Relaxed structures: SrMgPt2Zn

Films of SrMgPt2Zn with (100) faces were cut to different thicknesses. Each has the bulk's composition, and bare surfaces. The in-plane lattice was held at the bulk's, and all atoms relaxed.

SrMgPt2Zn (I-4m2), relaxed in PBEsol:
{"group": "I-4m2", "cell": {"a": 4.166, "c": 11.583}, "sites": [["Mg", "2c", 0, 0.5, 0.25], ["Pt", "4e", 0, 0, 0.3867], ["Sr", "2a", 0, 0, 0], ["Zn", "2d", 0, 0.5, 0.75]]}

The (100) surface of SrMgPt2Zn (I-4m2), 4.2 Å film, relaxed in r2SCAN:
10
Lattice="4.1989 0 0 0 11.6163 0 0 0 15.0822" pbc="T T F"
Mg 0 2.655 6.04
Pt 2.099 1.105 6.449
Sr 2.099 6.164 6.562
Zn 0 8.914 7.146
Pt 2.099 10.203 7.063
Zn 2.099 3.106 7.936
Pt 0 4.395 8.019
Sr 0 0.356 8.521
Pt 0 6.913 8.633
Mg 2.099 8.463 9.042

The (100) surface of SrMgPt2Zn (I-4m2), 4.2 Å film, relaxed in PBEsol:
10
Lattice="4.1664 0 0 0 11.5828 0 0 0 15.0822" pbc="T T F"
Mg 0 2.648 6.025
Pt 2.083 1.09 6.451
Sr 2.083 6.153 6.587
Pt 2.083 10.181 7.069
Zn 0 8.884 7.156
Zn 2.083 3.093 7.927
Pt 0 4.39 8.014
Sr 0 0.361 8.495
Pt 0 6.882 8.631
Mg 2.083 8.439 9.058

The (100) surface of SrMgPt2Zn (I-4m2), 8.3 Å film, relaxed in r2SCAN:
20
Lattice="4.1989 0 0 0 11.6163 0 0 0 19.2465" pbc="T T F"
Mg 0 2.672 6.419
Pt 2.099 1.16 6.608
Sr 2.099 6.018 6.606
Pt 2.099 10.185 6.561
Zn 0 8.868 6.691
Pt 0 4.502 8.324
Zn 2.099 2.918 8.453
Pt 0 7.174 8.616
Sr 0 11.592 8.593
Mg 2.099 8.801 8.748
Mg 0 2.993 10.498
Pt 2.099 1.366 10.631
Sr 2.099 5.784 10.653
Zn 0 8.726 10.794
Pt 2.099 10.311 10.922
Sr 0 0.209 12.641
Zn 2.099 3.06 12.556
Pt 0 6.968 12.639
Pt 0 4.377 12.686
Mg 2.099 8.48 12.827

The (100) surface of SrMgPt2Zn (I-4m2), 8.3 Å film, relaxed in PBEsol:
20
Lattice="4.1664 0 0 0 11.5828 0 0 0 19.2465" pbc="T T F"
Mg 0 2.652 6.431
Pt 2.083 1.13 6.641
Pt 2.083 10.145 6.581
Sr 2.083 6.035 6.658
Zn 0 8.828 6.731
Pt 0 4.513 8.309
Zn 2.083 2.927 8.439
Sr 0 11.548 8.595
Pt 0 7.146 8.665
Mg 2.083 8.78 8.781
Mg 0 2.989 10.465
Pt 2.083 1.354 10.581
Sr 2.083 5.757 10.652
Zn 0 8.719 10.808
Pt 2.083 10.305 10.937
Zn 2.083 3.037 12.515
Sr 0 0.244 12.589
Pt 0 6.922 12.606
Pt 0 4.354 12.666
Mg 2.083 8.444 12.815
